Crystal record: GeScSbTe4 (Cm)

GeScSbTe4 was built from GeSb2Te4 (R3m) by replacing 50% of the Sb by Bi in an ordered pattern, then replacing Bi by Sc.

Method
Structure relaxed by r2SCAN+rVV10 in the program VASP. Relaxed separately: rev-vdW-DF2 (VASP).

Computing times, on virtual CPUs of a shared Intel Xeon server
Method | k-points | One run
r2SCAN+rVV10 (VASP) | 7×4×7 | 4.3 min on 16 CPUs
rev-vdW-DF2 (VASP) | 7×4×7 | 3.5 min on 16 CPUs
HSE06 (VASP) | 4×2×4 | 39 min on 16 CPUs
One run is the wall time to compute the 14-atom cell from scratch, at fixed geometry with those k-points, plus any analysis of its bands, orbitals and charges, which differs between methods.

Structure
data_GeScSbTe4
_symmetry_space_group_name_H-M 'Cm'
_symmetry_Int_Tables_number 8
_cell_length_a 28.842
_cell_length_b 4.143
_cell_length_c 7.241
_cell_angle_alpha 90
_cell_angle_beta 94.9
_cell_angle_gamma 90
loop_
_atom_site_label
_atom_site_fract_x
_atom_site_fract_y
_atom_site_fract_z
Ge1 0.9924 0 0.9931
Ge2 0.494 0 0.4945
Sc1 0.6391 0 0.8756
Sb1 0.1275 0 0.3782
Sc2 0.7642 0 0.2633
Sb2 0.2754 0 0.7598
Te1 0.8285 0 0.9691
Te2 0.324 0 0.429
Te3 0.9439 0 0.3105
Te4 0.4432 0 0.8082
Te5 0.078 0 0.7098
Te6 0.5732 0 0.1667
Te7 0.2007 0 0.0685
Te8 0.7007 0 0.5687

Sc has 6 Te at 2.89 to 3.03 Å; Ge has 6 Te at 2.79 to 3.45 Å; Sb has 6 Te at 2.88 to 3.23 Å.

Properties
Property | r2SCAN+rVV10 | rev-vdW-DF2
Formation energy (eV/atom) | −0.544 | −0.484
Volume per atom (Å³) | 30.79 | 30.64

It has no band gap in r2SCAN+rVV10.